Relaxed structures: KNbO3

In KNbO3, one K atom in 6 was replaced by Na, Sr or Ba. All runs used one cell of 30 atoms, in which the atoms and the lattice relaxed.

KNbO3 (Amm2), relaxed in r2SCAN+SOC:
{"group": "Amm2", "cell": {"a": 3.966, "b": 5.715, "c": 5.742}, "sites": [["K", "2a", 0, 0, 0.0051], ["Nb", "2b", 0.5, 0, 0.5197], ["O", "2a", 0, 0, 0.4826], ["O", "4e", 0.5, 0.2464, 0.7348]]}

KNbO3 (Amm2), relaxed in HSEsol+SOC:
{"group": "Amm2", "cell": {"a": 3.932, "b": 5.645, "c": 5.666}, "sites": [["K", "2a", 0, 0, 0.0045], ["Nb", "2b", 0.5, 0, 0.5178], ["O", "2a", 0, 0, 0.4835], ["O", "4e", 0.5, 0.2472, 0.7355]]}

Na substituting for K in KNbO3 (Amm2), 1 in 6, relaxed in r2SCAN:
30
Lattice="-3.9564 0.0009 -5.7315 -3.9564 -0.0009 5.7315 0 8.5447 2.8644" pbc="T T T"
K -3.956 0 -5.714
O -3.956 0.001 -3.002
O -3.956 5.715 -2.962
Nb -5.926 0 -2.753
Nb -1.986 0 -2.753
K -3.956 2.854 -2.846
O -5.925 1.409 -1.525
O -1.988 1.409 -1.525
O -3.956 2.844 -0.117
K -3.956 5.695 0.018
Nb -5.928 2.838 0.103
Nb -1.985 2.838 0.103
O -5.898 1.421 1.327
O -2.015 1.421 1.327
O -5.934 4.244 1.346
O -1.978 4.244 1.346
O -5.926 7.137 1.34
O -1.987 7.137 1.34
O -3.956 5.705 2.748
O -3.956 0 2.753
K -3.956 2.849 2.892
Nb -5.927 5.706 2.968
Nb -1.985 5.706 2.968
Na -3.956 8.542 3.131
O -5.93 4.301 4.211
O -1.983 4.301 4.211
O -5.899 7.124 4.192
O -2.014 7.124 4.192
O -3.956 2.827 5.636
K -3.956 5.69 5.758

Na substituting for K in KNbO3 (Amm2), 1 in 6, relaxed in PBEsol:
30
Lattice="-3.9541 -0.005 -5.6931 -3.9541 0.005 5.6931 0 8.5054 2.854" pbc="T T T"
K -3.954 -0.004 -5.678
O -3.954 -0.003 -2.97
O -3.954 5.68 -2.931
Nb -5.925 -0.001 -2.751
Nb -1.984 -0.001 -2.751
K -3.954 2.837 -2.827
O -5.923 1.405 -1.505
O -1.985 1.405 -1.505
O -3.954 2.826 -0.104
K -3.954 5.669 0.022
Nb -5.926 2.828 0.091
Nb -1.982 2.828 0.091
Na -3.954 0.003 0.223
O -5.901 1.41 1.33
O -2.007 1.41 1.33
O -5.93 4.233 1.348
O -1.978 4.233 1.348
O -5.924 7.095 1.346
O -1.984 7.095 1.346
O -3.954 0.002 2.738
O -3.954 5.68 2.746
K -3.954 2.839 2.871
Nb -5.925 5.681 2.94
Nb -1.983 5.681 2.94
O -5.928 4.272 4.195
O -1.98 4.272 4.195
O -5.902 7.095 4.181
O -2.006 7.095 4.181
O -3.954 2.822 5.607
K -3.954 5.671 5.721

Na substituting for K in KNbO3 (Amm2), 1 in 6, relaxed in r2SCAN+SOC:
30
Lattice="-3.9571 0.0003 -5.7312 -3.9571 -0.0003 5.7312 0 8.5447 2.8652" pbc="T T T"
K -3.957 0 -5.714
O -3.957 0 -3.002
O -3.957 5.714 -2.96
Nb -5.928 0 -2.753
Nb -1.987 0 -2.753
K -3.957 2.854 -2.846
O -5.926 1.409 -1.525
O -1.988 1.409 -1.525
O -3.957 2.844 -0.116
K -3.957 5.695 0.019
Nb -5.929 2.838 0.103
Nb -1.985 2.838 0.103
O -5.899 1.421 1.327
O -2.016 1.421 1.327
O -5.935 4.244 1.346
O -1.979 4.244 1.346
O -5.927 7.137 1.341
O -1.987 7.137 1.341
O -3.957 5.705 2.749
O -3.957 0 2.753
K -3.957 2.849 2.892
Nb -5.929 5.706 2.969
Nb -1.986 5.706 2.969
Na -3.957 8.543 3.132
O -5.931 4.301 4.212
O -1.983 4.301 4.212
O -5.9 7.124 4.193
O -2.014 7.124 4.193
O -3.957 2.827 5.637
K -3.957 5.691 5.758

Na substituting for K in KNbO3 (Amm2), 1 in 6, relaxed in HSE06:
30
Lattice="-3.9372 0.0003 -5.7402 -3.9372 -0.0003 5.7402 0 8.545 2.8696" pbc="T T T"
K -3.937 0 -5.715
O -3.937 0.001 -3.011
O -3.937 5.716 -2.972
K -3.937 2.855 -2.844
Nb -5.897 0 -2.743
Nb -1.977 0 -2.743
O -5.896 1.398 -1.534
O -1.979 1.398 -1.534
O -3.937 2.843 -0.124
K -3.937 5.694 0.026
Nb -5.899 2.836 0.117
Nb -1.975 2.836 0.117
O -5.869 1.43 1.321
O -2.005 1.43 1.321
O -5.905 4.232 1.339
O -1.969 4.232 1.339
O -5.896 7.148 1.336
O -1.978 7.148 1.336
O -3.937 5.707 2.746
O -3.937 0 2.751
K -3.937 2.85 2.904
Nb -5.898 5.708 2.987
Nb -1.976 5.708 2.987
Na -3.937 8.541 3.147
O -5.901 4.313 4.209
O -1.974 4.313 4.209
O -5.87 7.115 4.192
O -2.004 7.115 4.192
O -3.937 2.826 5.638
K -3.937 5.69 5.775

Na substituting for K in KNbO3 (Amm2), 1 in 6, relaxed in HSEsol+SOC:
30
Lattice="-3.9234 0.0008 -5.6581 -3.9234 -0.0008 5.6581 0 8.443 2.8279" pbc="T T T"
K -3.923 0 -5.642
O -3.923 0.001 -2.953
O -3.923 5.645 -2.92
K -3.923 2.82 -2.812
Nb -5.878 0 -2.728
Nb -1.969 0 -2.728
O -5.878 1.395 -1.501
O -1.969 1.395 -1.501
O -3.923 2.807 -0.108
K -3.923 5.628 0.016
Nb -5.879 2.805 0.093
Nb -1.967 2.805 0.093
O -5.854 1.403 1.316
O -1.993 1.403 1.316
O -5.883 4.199 1.333
O -1.963 4.199 1.333
O -5.878 7.049 1.328
O -1.969 7.049 1.328
O -3.923 -0.001 2.72
O -3.923 5.64 2.721
K -3.923 2.815 2.852
Nb -5.879 5.637 2.921
Nb -1.968 5.637 2.921
Na -3.923 8.441 3.066
O -5.855 7.04 4.145
O -1.992 7.04 4.145
O -5.882 4.244 4.161
O -1.965 4.244 4.161
O -3.923 2.796 5.568
K -3.923 5.623 5.681

Sr substituting for K in KNbO3 (Amm2), 1 in 6, relaxed in r2SCAN:
{"group": "C2/m", "cell": {"a": 11.324, "b": 8.001, "c": 8.948, "beta": 108.44}, "sites": [["K", "2a", 0, 0, 0], ["K", "4i", 0.1659, 0, 0.6667], ["K", "4i", 0.1672, 0.5, 0.666], ["Nb", "4e", 0.25, 0.25, 0], ["Nb", "8j", 0.0838, 0.2492, 0.3351], ["O", "4f", 0.25, 0.25, 0.5], ["O", "4h", 0, 0.2511, 0.5], ["O", "4i", 0.0822, 0.5, 0.3276], ["O", "4i", 0.0826, 0, 0.332], ["O", "4i", 0.2474, 0.5, 0.0002], ["O", "8j", 0.0823, 0.2549, 0.8363], ["O", "8j", 0.1642, 0.2545, 0.1638], ["Sr", "2b", 0, 0.5, 0]]}

Sr substituting for K in KNbO3 (Amm2), 1 in 6, relaxed in PBEsol:
{"group": "C2/m", "cell": {"a": 11.292, "b": 7.978, "c": 8.922, "beta": 108.43}, "sites": [["K", "2c", 0, 0, 0.5], ["K", "4i", 0.166, 0, 0.1665], ["K", "4i", 0.1671, 0.5, 0.166], ["Nb", "4f", 0.25, 0.25, 0.5], ["Nb", "8j", 0.0837, 0.2493, 0.8349], ["O", "4e", 0.25, 0.25, 0], ["O", "4g", 0, 0.2512, 0], ["O", "4i", 0.0821, 0.5, 0.8274], ["O", "4i", 0.0826, 0, 0.8318], ["O", "4i", 0.2475, 0.5, 0.5002], ["O", "8j", 0.0823, 0.2551, 0.3364], ["O", "8j", 0.1642, 0.2546, 0.6638], ["Sr", "2d", 0, 0.5, 0.5]]}

Sr substituting for K in KNbO3 (Amm2), 1 in 6, relaxed in r2SCAN+SOC:
{"group": "C2/m", "cell": {"a": 11.324, "b": 8.001, "c": 8.948, "beta": 108.43}, "sites": [["K", "2a", 0, 0, 0], ["K", "4i", 0.166, 0, 0.6667], ["K", "4i", 0.1672, 0.5, 0.666], ["Nb", "4e", 0.25, 0.25, 0], ["Nb", "8j", 0.0838, 0.2492, 0.3351], ["O", "4f", 0.25, 0.25, 0.5], ["O", "4h", 0, 0.2511, 0.5], ["O", "4i", 0.0822, 0.5, 0.3276], ["O", "4i", 0.0827, 0, 0.332], ["O", "4i", 0.2474, 0.5, 0.0002], ["O", "8j", 0.0823, 0.2549, 0.8363], ["O", "8j", 0.1642, 0.2544, 0.1638], ["Sr", "2b", 0, 0.5, 0]]}

Sr substituting for K in KNbO3 (Amm2), 1 in 6, relaxed in HSE06:
{"group": "C2/m", "cell": {"a": 11.279, "b": 7.971, "c": 8.917, "beta": 108.43}, "sites": [["K", "2a", 0, 0, 0], ["K", "4i", 0.166, 0, 0.6667], ["K", "4i", 0.1672, 0.5, 0.666], ["Nb", "4e", 0.25, 0.25, 0], ["Nb", "8j", 0.0838, 0.2492, 0.3351], ["O", "4f", 0.25, 0.25, 0.5], ["O", "4h", 0, 0.2511, 0.5], ["O", "4i", 0.0823, 0.5, 0.3277], ["O", "4i", 0.0829, 0, 0.3322], ["O", "4i", 0.2473, 0.5, 0.0001], ["O", "8j", 0.0823, 0.2547, 0.8363], ["O", "8j", 0.1642, 0.2544, 0.1637], ["Sr", "2b", 0, 0.5, 0]]}

Ba substituting for K in KNbO3 (Amm2), 1 in 6, relaxed in r2SCAN:
{"group": "C2/m", "cell": {"a": 11.362, "b": 8.028, "c": 8.974, "beta": 108.47}, "sites": [["Ba", "2b", 0, 0.5, 0], ["K", "2a", 0, 0, 0], ["K", "4i", 0.1662, 0, 0.667], ["K", "4i", 0.167, 0.5, 0.6659], ["Nb", "4e", 0.25, 0.25, 0], ["Nb", "8j", 0.0841, 0.2484, 0.3363], ["O", "4f", 0.25, 0.25, 0.5], ["O", "4h", 0, 0.2497, 0.5], ["O", "4i", 0.0828, 0.5, 0.3316], ["O", "4i", 0.0834, 0, 0.3338], ["O", "4i", 0.2483, 0.5, 0], ["O", "8j", 0.0829, 0.2518, 0.8345], ["O", "8j", 0.1656, 0.2517, 0.1655]]}

Ba substituting for K in KNbO3 (Amm2), 1 in 6, relaxed in PBEsol:
{"group": "C2/m", "cell": {"a": 11.326, "b": 8.001, "c": 8.946, "beta": 108.44}, "sites": [["Ba", "2b", 0, 0.5, 0], ["K", "2a", 0, 0, 0], ["K", "4i", 0.1661, 0, 0.6668], ["K", "4i", 0.167, 0.5, 0.6658], ["Nb", "4e", 0.25, 0.25, 0], ["Nb", "8j", 0.084, 0.2486, 0.336], ["O", "4f", 0.25, 0.25, 0.5], ["O", "4h", 0, 0.25, 0.5], ["O", "4i", 0.0828, 0.5, 0.3311], ["O", "4i", 0.0833, 0, 0.3335], ["O", "4i", 0.2483, 0.5, 0], ["O", "8j", 0.0828, 0.2522, 0.8347], ["O", "8j", 0.1654, 0.252, 0.1652]]}

Ba substituting for K in KNbO3 (Amm2), 1 in 6, relaxed in r2SCAN+SOC:
{"group": "C2/m", "cell": {"a": 11.362, "b": 8.027, "c": 8.975, "beta": 108.45}, "sites": [["Ba", "2b", 0, 0.5, 0], ["K", "2a", 0, 0, 0], ["K", "4i", 0.1662, 0, 0.667], ["K", "4i", 0.167, 0.5, 0.6659], ["Nb", "4e", 0.25, 0.25, 0], ["Nb", "8j", 0.0841, 0.2484, 0.3363], ["O", "4f", 0.25, 0.25, 0.5], ["O", "4h", 0, 0.2497, 0.5], ["O", "4i", 0.0829, 0.5, 0.3316], ["O", "4i", 0.0835, 0, 0.3339], ["O", "4i", 0.2483, 0.5, 0], ["O", "8j", 0.0829, 0.2518, 0.8346], ["O", "8j", 0.1656, 0.2517, 0.1655]]}

Ba substituting for K in KNbO3 (Amm2), 1 in 6, relaxed in HSE06:
{"group": "C2/m", "cell": {"a": 11.316, "b": 7.995, "c": 8.941, "beta": 108.44}, "sites": [["Ba", "2b", 0, 0.5, 0], ["K", "2a", 0, 0, 0], ["K", "4i", 0.1662, 0, 0.6671], ["K", "4i", 0.167, 0.5, 0.6659], ["Nb", "4e", 0.25, 0.25, 0], ["Nb", "8j", 0.0841, 0.2484, 0.3363], ["O", "4f", 0.25, 0.25, 0.5], ["O", "4h", 0, 0.2498, 0.5], ["O", "4i", 0.0829, 0.5, 0.3314], ["O", "4i", 0.0835, 0, 0.334], ["O", "4i", 0.2482, 0.5, 0], ["O", "8j", 0.0829, 0.2519, 0.8347], ["O", "8j", 0.1655, 0.2518, 0.1653]]}
